Relaxed structures: Eu2O2S

Films of Eu2O2S with (10-11) faces were cut to different thicknesses. Each has the bulk's composition, and bare surfaces. The in-plane lattice was held at the bulk's, and all atoms relaxed.

The (10-11) surface of Eu2O2S (P-3m1), 5.9 Å film, spin-polarized, relaxed in PBEsol:
10
Lattice="3.8398 0 0 -1.9199 7.4243 0 0 0 18.2698" pbc="T T F"
Eu 0 6.346 6.806
O 0 4.344 7.489
S 1.92 1.437 7.734
O 1.92 6.318 7.82
Eu 1.92 4.034 8.652
Eu 0 0.435 9.618
O 1.92 5.574 10.45
S 0 3.031 10.536
O 1.92 0.124 10.781
Eu 0 5.547 11.464

The (10-11) surface of Eu2O2S (P-3m1), 5.9 Å film, spin-polarized, relaxed in r2SCAN:
10
Lattice="3.8855 0 0 -1.9427 7.5203 0 0 0 18.2698" pbc="T T F"
Eu 0 6.432 6.785
O 0 4.431 7.469
S 1.943 1.452 7.716
O 1.943 6.406 7.805
Eu 1.943 4.099 8.641
Eu 0 0.427 9.629
O 1.943 5.64 10.465
S 0 3.074 10.554
O 1.943 0.095 10.801
Eu 0 5.614 11.485

The (10-11) surface of Eu2O2S (P-3m1), 8.9 Å film, spin-polarized, relaxed in PBEsol:
15
Lattice="3.8398 0 0 -1.9199 7.4243 0 0 0 21.243" pbc="T T F"
Eu 0 6.305 6.756
O 0 4.346 7.573
S 1.92 1.428 7.694
O 1.92 6.302 7.754
Eu 1.92 4.083 8.724
Eu 0 0.385 9.547
O 1.92 5.644 10.441
S 0 2.979 10.621
O 1.92 0.314 10.802
Eu 0 5.573 11.696
Eu 1.92 1.874 12.519
S 1.92 4.53 13.549
O 0 7.08 13.489
O 0 1.612 13.67
Eu 1.92 7.077 14.487

The (10-11) surface of Eu2O2S (P-3m1), 8.9 Å film, spin-polarized, relaxed in r2SCAN:
15
Lattice="3.8855 0 0 -1.9427 7.5203 0 0 0 21.243" pbc="T T F"
Eu 0 6.379 6.723
O 0 4.427 7.537
S 1.943 1.447 7.604
O 1.943 6.38 7.732
Eu 1.943 4.152 8.703
Eu 0 0.384 9.535
O 1.943 5.727 10.452
S 0 3.017 10.621
O 1.943 0.308 10.791
Eu 0 5.65 11.708
Eu 1.943 1.883 12.54
O 0 7.175 13.51
S 1.943 4.588 13.639
O 0 1.608 13.706
Eu 1.943 7.176 14.52

The (10-11) surface of Eu2O2S (P-3m1), 11.9 Å film, spin-polarized, relaxed in PBEsol:
20
Lattice="3.8398 0 0 -1.9199 7.4243 0 0 0 24.2161" pbc="T T F"
Eu 0 6.284 6.755
O 0 4.339 7.6
S 1.92 1.426 7.666
O 1.92 6.29 7.755
Eu 1.92 4.082 8.753
Eu 0 0.388 9.512
O 1.92 5.656 10.469
S 0 2.979 10.637
O 1.92 0.311 10.755
Eu 0 5.63 11.722
Eu 1.92 1.817 12.495
O 0 7.136 13.461
S 1.92 4.468 13.58
O 0 1.791 13.747
Eu 1.92 7.059 14.704
Eu 0 3.365 15.463
O 0 1.157 16.462
O 1.92 3.108 16.616
S 0 6.021 16.55
Eu 1.92 1.163 17.462

The (10-11) surface of Eu2O2S (P-3m1), 11.9 Å film, spin-polarized, relaxed in r2SCAN:
20
Lattice="3.8855 0 0 -1.9427 7.5203 0 0 0 24.2161" pbc="T T F"
Eu 0 6.362 6.704
O 0 4.423 7.538
S 1.943 1.443 7.565
O 1.943 6.372 7.713
Eu 1.943 4.152 8.712
Eu 0 0.387 9.488
O 1.943 5.739 10.454
S 0 3.017 10.596
O 1.943 0.302 10.735
Eu 0 5.708 11.716
Eu 1.943 1.835 12.5
O 0 7.241 13.481
S 1.943 4.526 13.62
O 0 1.804 13.762
Eu 1.943 7.156 14.729
Eu 0 3.391 15.504
O 0 1.171 16.503
O 1.943 3.121 16.678
S 0 6.101 16.651
Eu 1.943 1.181 17.513
